Relaxed structures: HgZn2SeTe2

The amount of Cd in HgZn2SeTe2 was varied, by putting it in place of one Zn atom (site 4 of 4) in cells of 48, 24 and 12 atoms. In each cell the atoms and the lattice relaxed.

Cd substituting for Zn (site 4 of 4) in HgZn2SeTe2 (Pm), 6.25% Cd, relaxed in HSE06:
48
Lattice="7.5528 8.7157 -0.0092 7.5528 -8.7157 -0.0092 -7.5398 0 -10.6481" pbc="T T T"
Zn -2.489 -0.022 -8.965
Zn -2.489 4.38 -8.965
Hg 1.219 -6.537 -8.919
Zn -2.509 -4.357 -8.931
Hg 1.238 -2.187 -8.891
Zn 5.044 -0.001 -8.94
Hg 1.244 2.179 -8.909
Hg 1.238 6.545 -8.891
Te -3.665 2.179 -8.122
Te -3.666 -2.175 -7.989
Te 3.886 -2.182 -7.998
Te 3.885 2.179 -7.998
Te -0.142 -4.362 -7.831
Te -0.131 0.002 -7.839
Te 7.411 0.004 -7.841
Te -0.131 4.356 -7.839
Cd 3.917 -6.537 -5.303
Zn 3.921 -2.163 -5.305
Zn 3.931 2.179 -5.306
Zn 3.921 6.521 -5.305
Zn 7.472 -4.354 -5.2
Zn -0.081 -0.004 -5.191
Zn 7.391 -0.023 -5.193
Zn 7.391 4.381 -5.193
Te 2.549 0.009 -4.577
Te 2.549 4.349 -4.577
Te 2.446 -4.253 -4.535
Te 9.999 -0.105 -4.544
Se 6.295 -2.205 -4.402
Se 6.305 2.179 -4.401
Se 6.295 6.563 -4.402
Se -1.111 2.179 -4.346
Zn 6.407 -6.537 -1.856
Zn 6.38 -2.196 -1.886
Zn 6.381 2.179 -1.886
Zn 6.38 6.554 -1.886
Hg 10.038 -4.352 -1.781
Hg 2.486 -0.006 -1.772
Hg 10.022 -0.015 -1.746
Hg 10.022 4.373 -1.746
Te 5.175 -0.013 -0.95
Te 5.175 4.371 -0.95
Se 8.704 -6.537 -0.945
Te 5.157 -4.366 -0.922
Se 8.677 -2.198 -0.928
Te 12.71 0.008 -0.932
Se 8.685 2.179 -0.944
Se 8.677 6.556 -0.928

Cd substituting for Zn (site 4 of 4) in HgZn2SeTe2 (Pm), 6.25% Cd, relaxed in PBEsol:
48
Lattice="7.4711 8.6193 -0.0085 7.4711 -8.6193 -0.0085 -7.4591 0 -10.5262" pbc="T T T"
Zn -2.462 -0.024 -8.868
Zn -2.462 4.333 -8.868
Hg 1.203 -6.464 -8.811
Zn -2.483 -4.308 -8.833
Hg 1.222 -2.162 -8.784
Zn 4.988 -0.001 -8.841
Hg 1.231 2.155 -8.807
Hg 1.222 6.472 -8.784
Te -3.614 2.155 -8.036
Te -3.617 -2.151 -7.898
Te 3.854 -2.158 -7.907
Te 3.854 2.155 -7.906
Te -0.155 -4.314 -7.723
Te -0.144 0.004 -7.732
Te 7.316 0.004 -7.731
Te -0.144 4.305 -7.732
Cd 3.886 -6.464 -5.244
Zn 3.887 -2.139 -5.249
Zn 3.897 2.155 -5.249
Zn 3.887 6.449 -5.249
Zn 7.39 -4.304 -5.127
Zn -0.081 -0.006 -5.118
Zn 7.302 -0.023 -5.119
Zn 7.302 4.332 -5.119
Te 2.418 -4.201 -4.503
Te 9.889 -0.108 -4.511
Te 2.527 0.009 -4.546
Te 2.527 4.301 -4.546
Se 6.228 -2.183 -4.346
Se -1.09 2.155 -4.287
Se 6.237 2.155 -4.344
Se 6.228 6.492 -4.346
Zn 6.305 -2.173 -1.865
Zn 6.304 2.155 -1.863
Zn 6.305 6.483 -1.865
Zn 6.331 -6.464 -1.83
Hg 9.929 -4.303 -1.769
Hg 2.458 -0.006 -1.76
Hg 9.915 -0.015 -1.731
Hg 9.915 4.325 -1.731
Se 8.602 -6.464 -0.934
Te 5.111 -4.318 -0.91
Se 8.573 -2.174 -0.917
Te 5.128 -0.014 -0.94
Te 12.582 0.008 -0.918
Se 8.581 2.155 -0.936
Te 5.128 4.324 -0.94
Se 8.573 6.484 -0.917

Cd substituting for Zn (site 4 of 4) in HgZn2SeTe2 (Pm), 6.25% Cd, relaxed in r2SCAN:
48
Lattice="7.5364 8.6831 -0.0114 7.5364 -8.6831 -0.0114 -7.5203 0 -10.6089" pbc="T T T"
Hg 1.214 -6.512 -8.884
Zn -2.498 -4.341 -8.899
Hg 1.238 -2.178 -8.857
Zn -2.476 -0.022 -8.936
Zn 5.039 -0.001 -8.91
Hg 1.245 2.171 -8.884
Zn -2.476 4.364 -8.936
Hg 1.238 6.52 -8.857
Te -3.646 2.171 -8.106
Te -3.646 -2.166 -7.965
Te 3.891 -2.175 -7.977
Te 3.889 2.171 -7.977
Te -0.154 -4.345 -7.784
Te -0.142 0.004 -7.794
Te 7.383 0.003 -7.796
Te -0.142 4.337 -7.794
Cd 3.919 -6.512 -5.288
Zn 3.915 -2.155 -5.296
Zn 3.927 2.171 -5.297
Zn 3.915 6.497 -5.296
Zn 7.458 -4.337 -5.172
Zn -0.078 -0.005 -5.161
Zn 7.368 -0.026 -5.164
Zn 7.368 4.367 -5.164
Te 2.55 0.01 -4.58
Te 2.55 4.332 -4.58
Te 2.437 -4.23 -4.534
Te 9.973 -0.111 -4.545
Se 6.277 -2.2 -4.385
Se 6.287 2.171 -4.384
Se 6.277 6.542 -4.385
Se -1.097 2.171 -4.32
Zn 6.393 -6.512 -1.851
Zn 6.362 -2.19 -1.887
Zn 6.361 2.171 -1.886
Zn 6.362 6.531 -1.887
Hg 10.027 -4.335 -1.78
Hg 2.491 -0.007 -1.768
Hg 10.011 -0.017 -1.741
Hg 10.011 4.359 -1.741
Se 8.649 2.171 -0.956
Se 8.672 -6.512 -0.949
Te 5.161 -4.35 -0.915
Se 8.64 -2.192 -0.934
Te 5.179 -0.014 -0.946
Te 12.698 0.009 -0.927
Te 5.179 4.356 -0.946
Se 8.64 6.533 -0.934

Cd substituting for Zn (site 4 of 4) in HgZn2SeTe2 (Pm), 12.5% Cd, relaxed in HSE06:
24
Lattice="0 -8.7427 0 -7.5787 -4.3713 0.0109 0.0155 4.3713 -10.6789" pbc="T T T"
Zn -2.503 -4.352 -8.982
Zn -2.503 -0.019 -8.982
Hg -6.375 -6.557 -8.893
Hg -6.328 -2.186 -8.913
Te -3.688 -6.557 -8.149
Te -3.678 -2.186 -8.007
Te -0.142 -4.383 -7.849
Te -0.142 0.011 -7.849
Cd -3.638 -6.557 -5.322
Zn -3.642 -2.186 -5.305
Zn -0.119 -4.372 -5.195
Zn -0.119 0 -5.195
Te -5.096 -8.824 -4.532
Te -5.096 -4.29 -4.532
Se -1.137 -6.557 -4.358
Se -1.252 -2.186 -4.403
Zn -1.142 -6.557 -1.864
Zn -1.175 -2.186 -1.877
Hg -5.092 -8.751 -1.727
Hg -5.092 -4.363 -1.727
Se -6.438 -10.928 -0.894
Te -2.389 -8.731 -0.94
Se -6.442 -6.557 -0.923
Te -2.389 -4.383 -0.94

Cd substituting for Zn (site 4 of 4) in HgZn2SeTe2 (Pm), 12.5% Cd, relaxed in PBEsol:
24
Lattice="0 -8.6466 0 -7.4994 -4.3233 0.0127 0.0181 4.3233 -10.555" pbc="T T T"
Zn -2.474 -4.303 -8.882
Zn -2.474 -0.02 -8.882
Hg -6.316 -6.485 -8.777
Hg -6.257 -2.162 -8.811
Te -3.641 -6.485 -8.066
Te -3.626 -2.162 -7.914
Te -0.154 -4.34 -7.74
Te -0.154 0.017 -7.74
Cd -3.586 -6.485 -5.267
Zn -3.595 -2.162 -5.248
Zn -0.122 -4.32 -5.122
Zn -0.122 -0.003 -5.122
Te -5.041 -8.73 -4.497
Te -5.041 -4.24 -4.497
Se -1.115 -6.485 -4.3
Se -1.238 -2.162 -4.345
Zn -1.169 -2.162 -1.853
Zn -1.132 -6.485 -1.84
Hg -5.036 -8.657 -1.712
Hg -5.036 -4.313 -1.712
Se -6.379 -10.808 -0.879
Te -2.353 -8.634 -0.929
Se -6.382 -6.485 -0.917
Te -2.353 -4.336 -0.929

Cd substituting for Zn (site 4 of 4) in HgZn2SeTe2 (Pm), 12.5% Cd, relaxed in r2SCAN:
24
Lattice="0 -8.7118 0 -7.5645 -4.3559 0.0138 0.0195 4.3559 -10.6415" pbc="T T T"
Zn -2.492 -4.337 -8.951
Zn -2.492 -0.019 -8.951
Hg -6.308 -2.178 -8.888
Hg -6.375 -6.534 -8.844
Te -3.675 -6.534 -8.138
Te -3.656 -2.178 -7.983
Te -0.156 -4.376 -7.801
Te -0.156 0.02 -7.801
Cd -3.618 -6.534 -5.312
Zn -3.635 -2.178 -5.292
Zn -0.12 -4.355 -5.164
Zn -0.12 0 -5.164
Te -5.087 -8.796 -4.529
Te -5.087 -4.272 -4.529
Se -1.254 -2.178 -4.384
Se -1.125 -6.534 -4.333
Zn -1.137 -6.534 -1.858
Zn -1.176 -2.178 -1.875
Hg -5.07 -8.725 -1.718
Hg -5.07 -4.343 -1.718
Se -6.441 -10.89 -0.887
Te -2.367 -8.699 -0.934
Se -6.444 -6.534 -0.933
Te -2.367 -4.368 -0.934

Cd substituting for Zn (site 4 of 4) in HgZn2SeTe2 (Pm), 25% Cd, relaxed in HSE06:
12
Lattice="0 -4.3895 0 7.6273 0 -0.0113 -0.0162 0 10.734" pbc="T T T"
Zn 5.102 0 1.657
Hg 1.197 -2.195 1.789
Te 3.898 -2.195 2.527
Te 7.452 0 2.839
Cd 3.959 -2.195 5.365
Zn 7.495 0 5.503
Te 2.428 0 6.221
Se 6.464 -2.195 6.336
Zn 6.466 -2.195 8.844
Hg 2.483 0 9.027
Se 1.128 -2.195 9.832
Te 5.214 0 9.752

Cd substituting for Zn (site 4 of 4) in HgZn2SeTe2 (Pm), 25% Cd, relaxed in PBEsol:
12
Lattice="0 -4.3414 0 7.5472 0 -0.0122 -0.0173 0 10.611" pbc="T T T"
Zn 5.049 0 1.63
Hg 1.178 -2.171 1.775
Te 3.865 -2.171 2.486
Te 7.356 0 2.824
Cd 3.927 -2.171 5.295
Zn 7.408 0 5.45
Te 2.399 0 6.134
Se 6.402 -2.171 6.271
Zn 6.395 -2.171 8.743
Hg 2.46 0 8.922
Te 5.171 0 9.636
Se 1.107 -2.171 9.721

Cd substituting for Zn (site 4 of 4) in HgZn2SeTe2 (Pm), 25% Cd, relaxed in r2SCAN:
12
Lattice="0 -4.374 0 7.6183 0 -0.0152 -0.0216 0 10.6976" pbc="T T T"
Zn 5.096 0 1.64
Hg 1.186 -2.187 1.791
Te 3.897 -2.187 2.497
Te 7.419 0 2.846
Cd 3.959 -2.187 5.335
Zn 7.48 0 5.494
Te 2.416 0 6.187
Se 6.459 -2.187 6.319
Zn 6.458 -2.187 8.807
Hg 2.488 0 9.002
Te 5.223 0 9.713
Se 1.107 -2.187 9.796
